Relaxed structures: TiRu2Al

In TiRu2Al, one Ti atom in 8 was replaced by V, Mn or Hf. All runs used one cell of 32 atoms, in which the atoms and the lattice relaxed.

V substituting for Ti in TiRu2Al (Fm-3m), 1 in 8, relaxed in PBEsol:
{"group": "Fm-3m", "cell": {"a": 12.031}, "sites": [["Al", "8c", 0.25, 0.25, 0.25], ["Al", "24e", 0, 0, 0.2494], ["Ru", "32f", 0.1235, 0.1235, 0.3765], ["Ru", "32f", 0.1252, 0.1252, 0.1252], ["Ti", "4a", 0, 0, 0], ["Ti", "24d", 0, 0.25, 0.25], ["V", "4b", 0, 0, 0.5]]}

V substituting for Ti in TiRu2Al (Fm-3m), 1 in 8, relaxed in r2SCAN:
{"group": "Fm-3m", "cell": {"a": 12.084}, "sites": [["Al", "8c", 0.25, 0.25, 0.25], ["Al", "24e", 0, 0, 0.2494], ["Ru", "32f", 0.1234, 0.1234, 0.3766], ["Ru", "32f", 0.1252, 0.1252, 0.1252], ["Ti", "4a", 0, 0, 0], ["Ti", "24d", 0, 0.25, 0.25], ["V", "4b", 0, 0, 0.5]]}

Mn substituting for Ti in TiRu2Al (Fm-3m), 1 in 8, spin-polarized, relaxed in PBEsol:
{"group": "Fm-3m", "cell": {"a": 12.021}, "sites": [["Al", "8c", 0.25, 0.25, 0.25], ["Al", "24e", 0, 0, 0.2498], ["Mn", "4b", 0, 0, 0.5], ["Ru", "32f", 0.1232, 0.1232, 0.3768], ["Ru", "32f", 0.1252, 0.1252, 0.1252], ["Ti", "4a", 0, 0, 0], ["Ti", "24d", 0, 0.25, 0.25]]}

Mn substituting for Ti in TiRu2Al (Fm-3m), 1 in 8, spin-polarized, relaxed in r2SCAN:
{"group": "Fm-3m", "cell": {"a": 12.081}, "sites": [["Al", "8c", 0.25, 0.25, 0.25], ["Al", "24e", 0, 0, 0.2496], ["Mn", "4b", 0, 0, 0.5], ["Ru", "32f", 0.1235, 0.1235, 0.3765], ["Ru", "32f", 0.1252, 0.1252, 0.1252], ["Ti", "4a", 0, 0, 0], ["Ti", "24d", 0, 0.25, 0.25]]}

Hf substituting for Ti in TiRu2Al (Fm-3m), 1 in 8, relaxed in PBEsol:
{"group": "Fm-3m", "cell": {"a": 12.098}, "sites": [["Al", "8c", 0.25, 0.25, 0.25], ["Al", "24e", 0, 0, 0.2488], ["Hf", "4b", 0, 0, 0.5], ["Ru", "32f", 0.125, 0.125, 0.125], ["Ru", "32f", 0.127, 0.127, 0.373], ["Ti", "4a", 0, 0, 0], ["Ti", "24d", 0, 0.25, 0.25]]}

Hf substituting for Ti in TiRu2Al (Fm-3m), 1 in 8, relaxed in r2SCAN:
{"group": "Fm-3m", "cell": {"a": 12.153}, "sites": [["Al", "8c", 0.25, 0.25, 0.25], ["Al", "24e", 0, 0, 0.2488], ["Hf", "4b", 0, 0, 0.5], ["Ru", "32f", 0.125, 0.125, 0.125], ["Ru", "32f", 0.127, 0.127, 0.373], ["Ti", "4a", 0, 0, 0], ["Ti", "24d", 0, 0.25, 0.25]]}
